Tetragonal YPt2GaSi from first principles

The starting structure is a calculated one from the Open Quantum Materials Database.

The geometry is from r2SCAN (VASP, 450 eV cutoff) under symmetry constraints. Values from PBEsol (VASP) and the machine-learned potential PET-OMAD-S follow a separate relaxation.

Computing times, on virtual CPUs of a shared Intel Xeon server
Method | k-points | One run
r2SCAN (VASP) | 8×8×3 | not given
r2SCAN (GPAW) | 8×8×3 | 91 s on 8 CPUs
PBEsol (VASP) | 8×8×3 | not given
PET-OMAD-S | n/a | under 1 s on 1 CPU
One run is the wall time to compute the 10-atom cell from scratch, at fixed geometry with those k-points, plus any analysis of its bands, orbitals and charges, which differs between methods.

The density of states is a broadened average over interpolated bands, and can be 20% or more from the value at the Fermi level itself.

Property | r2SCAN | PBEsol | PET-OMAD-S
Formation energy (eV/atom) | −1.156 | −1.093 | −1.082
Volume per atom (Å³) | 17.72 | 17.42 | 17.32
Bulk modulus (GPa) | n/a | 155 | 139
Density of states at E_F (states/eV per atom) | 0.47 | 0.53 | n/a
Shear modulus (GPa) | n/a | 34 | 28
Debye temperature from elasticity (K) | n/a | 228 | 208
Highest phonon at Γ (cm⁻¹) | n/a | 423 | 414

It has no band gap in r2SCAN.

At 0 K, PBEsol finds no imaginary vibration at the zone centre.

The crystal is tetragonal (P4/nmm). Its primitive cell in extended XYZ format, in Å:
10
Lattice="4.1691 0 0 0 4.1691 0 0 0 10.1935" pbc="T T T"
Si 2.085 0 8.886
Si 0 2.085 1.308
Ga 0 0 5.097
Ga 2.085 2.085 5.097
Y 2.085 0 2.545
Y 0 2.085 7.649
Pt 0 0 0
Pt 2.085 2.085 0
Pt 2.085 0 6.566
Pt 0 2.085 3.628